Relaxed structures: TaNi4Al5

In TaNi4Al5, every Ni atom was replaced by Cu or Pt. Each began in the structure of TaNi4Al5, and the atoms and the lattice relaxed within its symmetry.

TaCu4Al5 (P4/mmm), relaxed in PBEsol (VASP):
{"group": "P4/mmm", "cell": {"a": 2.863, "c": 16.589}, "sites": [["Al", "1d", 0.5, 0.5, 0.5], ["Al", "2h", 0.5, 0.5, 0.1204], ["Al", "2h", 0.5, 0.5, 0.3107], ["Cu", "2g", 0, 0, 0.2165], ["Cu", "2g", 0, 0, 0.4049], ["Ta", "1a", 0, 0, 0]]}

TaPt4Al5 (P4/mmm), unstable to distortion according to a learned potential, relaxed in PBEsol (VASP):
{"group": "P4/mmm", "cell": {"a": 2.94, "c": 17.027}, "sites": [["Al", "1d", 0.5, 0.5, 0.5], ["Al", "2h", 0.5, 0.5, 0.1145], ["Al", "2h", 0.5, 0.5, 0.3062], ["Pt", "2g", 0, 0, 0.21], ["Pt", "2g", 0, 0, 0.4031], ["Ta", "1a", 0, 0, 0]]}

TaPt4Al5 (P4/mmm), held on the lattice of TaNi4Al5, relaxed in r2SCAN (VASP):
{"group": "P4/mmm", "cell": {"a": 2.865, "c": 15.413}, "sites": [["Al", "1d", 0.5, 0.5, 0.5], ["Al", "2h", 0.5, 0.5, 0.113], ["Al", "2h", 0.5, 0.5, 0.3049], ["Pt", "2g", 0, 0, 0.2074], ["Pt", "2g", 0, 0, 0.4015], ["Ta", "1a", 0, 0, 0]]}

TaPt4Al5 (P4/mmm), held on the lattice of TaNi4Al5, relaxed in PBEsol (VASP):
{"group": "P4/mmm", "cell": {"a": 2.861, "c": 15.433}, "sites": [["Al", "1d", 0.5, 0.5, 0.5], ["Al", "2h", 0.5, 0.5, 0.1124], ["Al", "2h", 0.5, 0.5, 0.3047], ["Pt", "2g", 0, 0, 0.2071], ["Pt", "2g", 0, 0, 0.4015], ["Ta", "1a", 0, 0, 0]]}
